Computed properties of In2Al4N5As (P3m1)

This crystal was modelled from In2Al4N5P (P3m1; itself made from AlN by substitution) by replacing P by As.

rev-vdW-DF2: plane-wave DFT (VASP), gave the structure

Computing times, on virtual CPUs of a shared server
Method | k-points | One run
rev-vdW-DF2 (VASP) | 11×11×2 | 3.2 min on 2 CPUs
r2SCAN+rVV10 (VASP) | 11×11×2 | 44 min on 2 CPUs
One run is the wall time to compute the 12-atom cell from scratch, at fixed geometry with those k-points, plus any analysis of its bands, orbitals and charges, which differs between methods.

A machine-learned potential finds that this structure, once disturbed, distorts and gains at least 42 meV per atom. The density of states is a broadened average over interpolated bands, and can be 20% or more from the value at the Fermi level itself.

The crystal is trigonal (P3m1). Its primitive cell in fractional coordinates:
a, b, c = 3.17, 3.17, 19.309 Å; α, β, γ = 90°, 90°, 120°
N 0.6667 0.3333 0.3099
N 0.3333 0.6667 0.1458
N 0.6667 0.3333 0.5668
N 0.3333 0.6667 0.4379
N 0.6667 0.3333 0.0193
Al 0.3333 0.6667 0.3392
Al 0.6667 0.3333 0.4681
Al 0.3333 0.6667 0.5975
Al 0.3333 0.6667 0.0483
As 0.3333 0.6667 0.7294
In 0.6667 0.3333 0.1955
In 0.6667 0.3333 0.9023

Property | rev-vdW-DF2
Formation energy (eV/atom) | −0.867
Volume per atom (Å³) | 14.01
Density of states within 0.4 eV of E_F (states/eV per atom) | 0.12

It has no band gap in rev-vdW-DF2.